Crystal record: ZrGeC2 (R3m)

ZrGeC2 was derived from ZrSiC2 (R3m; itself made from SiC by substitution) by replacing Si by Ge.

How was it computed?
r2SCAN: meta-GGA DFT (VASP), gave the structure
HSE06@PBE: hybrid DFT (GPAW), at the r2SCAN geometry
PBEsol: plane-wave DFT (Quantum ESPRESSO), relaxed for itself

Computing times, on virtual CPUs of a shared server
Method | k-points | One run
r2SCAN (VASP) | 14×14×14 | not given
r2SCAN (GPAW) | 14×14×14 | 8.5 min on 8 CPUs
PBEsol (Quantum ESPRESSO) | 14×14×14 | not given
SCAN (VASP) | 14×14×14 | not given
HSE06@PBE (GPAW) | 8×8×8 | 9.9 min on 6 CPUs
One run is the wall time to compute the 4-atom cell from scratch, at fixed geometry with those k-points, plus any analysis of its bands, orbitals and charges, which differs between methods.

The HSE06@PBE k-mesh misses a band edge, which was reached by a step of 0.20 eV along the r2SCAN bands. The formation energy's elemental references include diamond-cubic C. For the thermal conductivity, force constants were fitted to randomly displaced supercells, with k-meshes of their own, for the phonons' Boltzmann equation with three-phonon, four-phonon and isotope scattering. The crystal is perfect, ordered and at its 0 K volume, and conduction by electrons is left out. With PBEsol, half of 51 measured crystals came within a fifth and nine in ten within a factor of 1.7, not counting the softest and most anharmonic, for which no value is given.

Where are the atoms?
The crystal is trigonal, R3m (No. 160, hexagonal axes), with a = 3.403 Å, c = 17.160 Å. Its sites are C 3a (0, 0, 0.9942), 3a (0, 0, 0.5074); Ge 3a (0, 0, 0.6238); Zr 3a (0, 0, 0.1247).

What does the calculation predict?
Property | Method and value
Band gap (eV) | r2SCAN gives 1.47, HSE06@PBE gives 1.97, PBEsol gives 1.11
Formation energy (eV/atom) | r2SCAN gives 0.132, PBEsol gives 0.268
Volume per atom (Å³) | r2SCAN gives 14.34, PBEsol gives 14.08
Mean lattice thermal conductivity at 300 K (W/(m K)) | PBEsol gives 65.7

In r2SCAN the valence edge is mainly C p and Zr d; the conduction edge is mainly Zr d.

What is known of its stability?
At 0 K, PBEsol finds no imaginary vibration at the zone centre, though the machine-learned potential MACE-MPA-0 finds it unstable against strain. In r2SCAN it is unstable against its elements.